Relaxed structures: NbH2

One point defect at a time was put into NbH2: H vacancy; Nb vacancy. The perfect cell has 48 atoms. Its lattice was held, and the atoms relaxed.

NbH2 (Fm-3m), relaxed in r2SCAN (VASP):
{"group": "Fm-3m", "cell": {"a": 4.545}, "sites": [["H", "8c", 0.25, 0.25, 0.25], ["Nb", "4a", 0, 0, 0]]}

A neutral H vacancy in NbH2 (Fm-3m), 48-atom cell, relaxed in r2SCAN (VASP):
{"group": "I-43m", "cell": {"a": 9.09}, "sites": [["H", "6b", 0, 0, 0.5], ["H", "8c", 0.2486, 0.2486, 0.2486], ["H", "12d", 0, 0.25, 0.5], ["H", "12e", 0, 0, 0.2487], ["H", "24g", 0.0003, 0.2493, 0.2493], ["Nb", "8c", 0.1229, 0.1229, 0.1229], ["Nb", "24g", 0.125, 0.125, 0.6254]]}

A neutral H vacancy in NbH2 (Fm-3m), 48-atom cell, relaxed in PBE (VASP):
{"group": "I-43m", "cell": {"a": 9.112}, "sites": [["H", "6b", 0, 0, 0.5], ["H", "8c", 0.2487, 0.2487, 0.2487], ["H", "12d", 0, 0.25, 0.5], ["H", "12e", 0, 0, 0.2484], ["H", "24g", 0.0004, 0.2494, 0.2494], ["Nb", "8c", 0.1232, 0.1232, 0.1232], ["Nb", "24g", 0.125, 0.125, 0.6254]]}

A neutral Nb vacancy in NbH2 (Fm-3m), 48-atom cell, relaxed in r2SCAN (VASP):
{"group": "Im-3m", "cell": {"a": 9.09}, "sites": [["H", "16f", 0.1242, 0.1242, 0.1242], ["H", "48k", 0.1245, 0.1245, 0.3751], ["Nb", "6b", 0, 0, 0.5], ["Nb", "24h", 0, 0.2505, 0.2505]]}

A neutral Nb vacancy in NbH2 (Fm-3m), 48-atom cell, relaxed in PBE (VASP):
{"group": "Im-3m", "cell": {"a": 9.112}, "sites": [["H", "16f", 0.1228, 0.1228, 0.1228], ["H", "48k", 0.1246, 0.1246, 0.3752], ["Nb", "6b", 0, 0, 0.5], ["Nb", "24h", 0, 0.2503, 0.2503]]}
